Relaxed structures: Pt2GeSi

Films of Pt2GeSi with (010) faces were cut to different thicknesses. Each has the bulk's composition, and bare surfaces. Indices refer to the conventional cell of the ordered crystal (Pmc21). The in-plane lattice was held at the bulk's, and all atoms relaxed.

The (010) surface of Pt2GeSi (Pmc21), 6.0 Å film, relaxed in LDA:
8
Lattice="5.6263 0 0 0 3.6384 0 0 0 18.1565" pbc="T T F"
Ge 3.866 0 6.858
Pt 5.502 1.819 6.965
Si 2.011 1.819 7.815
Pt 5.5 0 9.006
Pt 2.687 0 9.15
Si 4.825 1.819 10.342
Pt 2.689 1.819 11.191
Ge 1.053 0 11.298

The (010) surface of Pt2GeSi (Pmc21), 17.9 Å film, relaxed in LDA:
24
Lattice="5.6263 0 0 0 3.6384 0 0 0 30.0955" pbc="T T F"
Ge 3.813 0 6.823
Pt 5.511 1.819 6.84
Si 1.935 1.819 7.92
Pt 5.55 0 8.867
Pt 2.764 0 9.313
Si 4.576 1.819 10.037
Ge 1.035 0 11.085
Pt 2.847 1.819 11.655
Pt 0.048 1.819 12.485
Ge 3.872 0 13.004
Si 1.811 1.819 14.063
Pt 5.622 0 14.768
Pt 2.808 0 15.327
Si 4.624 1.819 16.033
Ge 1.059 0 17.092
Pt 2.861 1.819 17.611
Pt 0.034 1.819 18.441
Ge 3.848 0 19.01
Si 1.763 1.819 20.059
Pt 5.577 0 20.783
Pt 2.737 0 21.228
Si 4.748 1.819 22.176
Ge 1 0 23.272
Pt 2.698 1.819 23.255
